Trigonal MgPt2In3 from first principles

The starting structure is that of PtIn2 (Fm-3m), with 1/4 of the In replaced by Mg in one ordered arrangement.

Structure relaxed by PBE in the program VASP. Relaxed separately: the machine-learned potential PET-OMat-S and SCAN (VASP).

Computing times, on virtual CPUs of a shared server
Method | k-points | One run
PBE (VASP) | 10×10×10 | 4.2 min on 1 CPU
SCAN (VASP) | 10×10×10 | 4.9 min on 16 CPUs
PET-OMat-S | n/a | under 1 s on 1 CPU
One run is the wall time to compute the 6-atom cell from scratch, at fixed geometry with those k-points, plus any analysis of its bands, orbitals and charges, which differs between methods.

The density of states is a broadened average over interpolated bands, and can be 20% or more from the value at the Fermi level itself.

data_MgPt2In3
_symmetry_space_group_name_H-M 'R3m'
_symmetry_Int_Tables_number 160
_cell_length_a 4.559
_cell_length_b 4.559
_cell_length_c 22.162
_cell_angle_alpha 90
_cell_angle_beta 90
_cell_angle_gamma 120
loop_
_atom_site_label
_atom_site_fract_x
_atom_site_fract_y
_atom_site_fract_z
Mg1 0 0 0.8755
In1 0 0 0.128
In2 0 0 0.3738
In3 0 0 0.6229
Pt1 0 0 0.0002
Pt2 0 0 0.4994

Formation energy (eV/atom): PBE gives −0.540, PET-OMat-S gives −0.555
Volume per atom (Å³): PBE gives 22.16, PET-OMat-S gives 22.17, SCAN gives 20.93
Bulk modulus (GPa): PET-OMat-S gives 84
Density of states at E_F (states/eV per atom): PBE gives 0.44, SCAN gives 0.40

It has no band gap in PBE, and the states at the Fermi level are mainly Pt d and In p. Local-orbital PBEsol in the program CP2K has no result, as it failed a test of convergence.

At 0 K, PET-OMat-S finds no imaginary vibration in a supercell of 48 atoms.